Relaxed structures: Co2Ni3Pt5Cu6

In Co2Ni3Pt5Cu6, a fraction x of the Ni atoms was replaced by Pd. Every composition used one cell of 16 atoms with 3 of these sites, and the atoms and the lattice relaxed.

Co2Ni3Pt5Cu6 (P1), spin-polarized, relaxed in r2SCAN:
16
Lattice="-4.3601 1.3436 0.0904 -0.0189 5.3266 0.0195 1.7504 2.628 -8.7521" pbc="T T T"
Cu -2.595 4.052 -8.619
Cu -2.585 6.629 -8.592
Cu -0.699 7.993 -7.65
Cu -0.673 5.316 -7.624
Cu 1.263 4 -6.707
Cu 1.252 6.675 -6.717
Co -1.182 4.001 -5.502
Co -1.16 6.705 -5.494
Pt 0.842 2.68 -4.54
Pt 0.851 5.348 -4.545
Pt -1.47 5.371 -3.169
Pt -1.515 2.689 -3.138
Ni -3.861 2.715 -1.967
Pt -3.84 5.367 -1.898
Ni -1.897 1.405 -0.942
Ni -1.901 4.002 -0.922

Co2Ni3Pt5Cu6 (P1), spin-polarized, relaxed in PBEsol:
16
Lattice="-4.3327 1.32 0.0846 -0.0015 5.2903 -0.0003 1.7499 2.6479 -8.6596" pbc="T T T"
Cu -2.557 4.05 -8.546
Cu -2.542 6.606 -8.533
Cu -0.663 7.981 -7.553
Cu -0.646 5.322 -7.529
Cu 1.286 6.659 -6.661
Cu 1.291 4 -6.636
Co -1.147 3.991 -5.438
Co -1.139 6.664 -5.443
Pt 0.83 2.678 -4.496
Pt 0.842 5.334 -4.513
Pt -1.463 5.339 -3.167
Pt -1.512 2.674 -3.134
Ni -3.83 2.683 -1.981
Pt -3.808 5.319 -1.919
Ni -1.885 1.385 -0.929
Ni -1.881 3.979 -0.914

Co2Ni2PdPt5Cu6 (P1), spin-polarized, relaxed in PBEsol:
16
Lattice="-4.3666 1.3333 0.1058 -0.0012 5.3447 0.0008 1.8053 2.6735 -8.6859" pbc="T T T"
Cu -2.517 4.047 -8.486
Cu -2.527 6.716 -8.492
Cu -0.617 5.385 -7.563
Cu -0.616 8.051 -7.547
Cu 1.32 4.051 -6.665
Cu 1.319 6.715 -6.66
Co -1.145 4.046 -5.468
Co -1.141 6.715 -5.46
Pt 0.844 2.71 -4.55
Pt 0.846 5.382 -4.541
Pt -1.494 2.708 -3.202
Pt -1.498 5.38 -3.2
Pd -3.829 2.708 -1.909
Pt -3.832 5.379 -1.901
Ni -1.861 1.361 -0.898
Ni -1.847 4.059 -0.908

Co2NiPd2Pt5Cu6 (P1), spin-polarized, relaxed in PBEsol:
16
Lattice="-4.4119 1.3418 0.1166 -0.005 5.3665 0.0003 1.842 2.6841 -8.7341" pbc="T T T"
Cu -2.441 4.095 -8.546
Cu -2.46 6.716 -8.529
Cu -0.585 5.36 -7.492
Cu -0.607 8.131 -7.502
Cu 1.387 4.054 -6.708
Cu 1.351 6.754 -6.733
Co -1.179 4.047 -5.46
Co -1.175 6.76 -5.473
Pt 0.833 2.719 -4.599
Pt 0.83 5.407 -4.613
Pt -1.537 5.41 -3.255
Pt -1.537 2.716 -3.244
Pd -3.911 2.72 -1.967
Pt -3.879 5.421 -1.97
Ni -1.886 1.373 -0.896
Pd -1.856 4.06 -0.814

Co2Pd3Pt5Cu6 (P1), spin-polarized, relaxed in PBEsol:
16
Lattice="-4.4971 1.3517 0.215 -0.0001 5.4226 0.0006 2.0768 2.7135 -8.6595" pbc="T T T"
Cu -2.173 4.1 -8.389
Cu -2.175 6.819 -8.395
Cu -0.433 5.463 -7.268
Cu -0.427 8.17 -7.255
Cu 1.567 4.112 -6.738
Cu 1.567 6.813 -6.728
Co -1.173 4.109 -5.334
Co -1.167 6.81 -5.327
Pt 0.881 2.749 -4.638
Pt 0.887 5.46 -4.626
Pt -1.524 2.749 -3.19
Pt -1.534 5.459 -3.181
Pd -3.913 2.745 -1.919
Pt -3.918 5.457 -1.915
Pd -1.822 1.39 -0.715
Pd -1.82 4.107 -0.723
